Crystal record: InAlGaN2Sb (Cm)

InAlGaN2Sb was modelled from InGa2As2Sb (Imm2; itself made from GaAs by substitution) by replacing As by N, then making a 1 + 1 superlattice of Ga and Al (001) planes (on the ordered crystal's own axes).

Structure relaxed by PBEsol in the program VASP. Relaxed separately: the machine-learned potential MACE-MPA-0.

Computing times, on virtual CPUs of a shared server
Method | k-points | One run
PBEsol (VASP) | 6×6×6 | 3.4 min on 4 CPUs
revTPSS (VASP) | 6×6×6 | 3.5 min on 8 CPUs
MACE-MPA-0 | n/a | under 1 s on 1 CPU
One run is the wall time to compute the 12-atom cell from scratch, at fixed geometry with those k-points, plus any analysis of its bands, orbitals and charges, which differs between methods.

The density of states is a broadened average over interpolated bands, and can be 20% or more from the value at the Fermi level itself.

The crystal is monoclinic (Cm). Its primitive cell in extended XYZ format, in Å:
12
Lattice="-2.7679 5.4678 -0.0111 -1.2974 2.5629 5.4012 6.7963 0.0059 0.0056" pbc="T T T"
Al 3.005 1.78 0.127
Al 0.815 4.106 0.122
Ga 0.976 5.782 2.833
Ga 1.559 2.642 2.838
N 3.117 1.922 1.991
N 1.02 5.892 4.748
N 0.634 4.1 1.985
N 1.444 2.672 4.753
In -1.691 3.34 2.243
In -3.72 7.348 4.94
Sb -3.059 6.042 2.218
Sb -2.324 4.591 4.912

Property | PBEsol | MACE-MPA-0
Formation energy (eV/atom) | −0.380 | −0.324
Volume per atom (Å³) | 16.75 | 17.74
Density of states within 0.4 eV of E_F (states/eV per atom) | 0.18 | n/a

It has no band gap in PBEsol.

At 0 K, MACE-MPA-0 finds it unstable, with imaginary vibration at the zone centre (down to 46i cm⁻¹).